Nd3Mn11B4 (P6/mmm)

The starting structure is that of Gd3Co11B4 (Cmmm), with Gd replaced by Nd, and Co replaced by Mn.

VASP relaxed the atoms and the lattice in PBE, with PBE PAW potentials (B, Mn_pv, Nd_3), a 520 eV cutoff, Gaussian smearing of 0.1 eV and 6×6×3 k-points along the computed cell's own vectors. The spins are collinear and spin–orbit coupling is left out, so no moment has an orbital part. An atom's moment is the part within a sphere round it, so the atoms' moments needn't add up to the cell's. In a test, such moments on V to Ni lay typically 0.2 to 0.4 μB from measured ordered moments. In a test, a search of spin orders like the one below ended with antiparallel spins for three in four known antiferromagnets, and with parallel ones for seven in eight ferromagnets.

Computing times, on virtual CPUs of a shared Intel Xeon server
Method | k-points | Work | Runs | Total CPU time
PBE (VASP) | 6×6×3 | 1 cell of 18 atoms, relaxed | 5 | 7.3 h
A total includes any relaxation, mostly from another method's geometry, and further runs for band edges, spin states, other properties or references, whose cells and meshes can differ.

The 4f electrons of Nd are frozen in the core, as in Nd³⁺, so no computed moment includes theirs. By Hund's rules the free ion has 3.27 μB, from spin and orbit together, and a crystal's field can lower that. The PBE formation energy is against the pure elements, each relaxed by the same method, and has no fitted corrections. In a test on known compounds, such values lay typically 0.05 eV per atom from measured enthalpies, and over 0.18 in one case of ten. It doesn't show whether the crystal is stable against other compounds.

The crystal is hexagonal (P6/mmm). Its 18-atom cell in fractional coordinates:
a, b, c = 5.296, 5.296, 10.025 Å; α, β, γ = 90°, 90°, 120°
B 0.3333 0.6667 0.6504
B 0.6667 0.3333 0.3496
B 0.6667 0.3333 0.6504
B 0.3333 0.6667 0.3496
Mn 0.5 0 0.7973
Mn 0 0.5 0.7973
Mn 0.5 0.5 0.2027
Mn 0.3333 0.6667 0
Mn 0.5 0 0.2027
Mn 0.5 0.5 0.7973
Mn 0 0.5 0.2027
Mn 0 0.5 0.5
Mn 0.6667 0.3333 0
Mn 0.5 0.5 0.5
Mn 0.5 0 0.5
Nd 0 0 0.6569
Nd 0 0 0.3431
Nd 0 0 0

Spin moments in μB, without the 4f electrons of Nd, in the same order of atoms:
PBE: −0.14 −0.14 −0.14 −0.14 2.10 2.10 2.10 −2.81 2.10 2.10 2.10 2.00 −2.81 2.00 2.00 −0.09 −0.09 −0.13

Net spin moment of the 18-atom cell, without the 4f electrons of Nd: PBE gives 12.35 μB
Formation energy: PBE gives −0.118 eV/atom
Volume: PBE gives 13.53 Å³ per atom

In PBE the state given has antiparallel spins that don't cancel, and no gap or one of under 0.1 eV. Its spins started with sizes of 4 μB on Mn. The crystal was first relaxed from a start with parallel spins, and two other patterns of signs were then tried at that geometry. The first state is the one given. The nearest other had antiparallel spins that don't cancel, with a net moment of 0.45 μB for this cell, and lay 87 meV per atom of Mn above it. An order that wasn't tried may lie lower. The relaxation kept the symmetry of the atoms and their starting spins. Any distortions of under 0.02 Å were then averaged out. The crystal started in the space group Cmmm and ended in P6/mmm.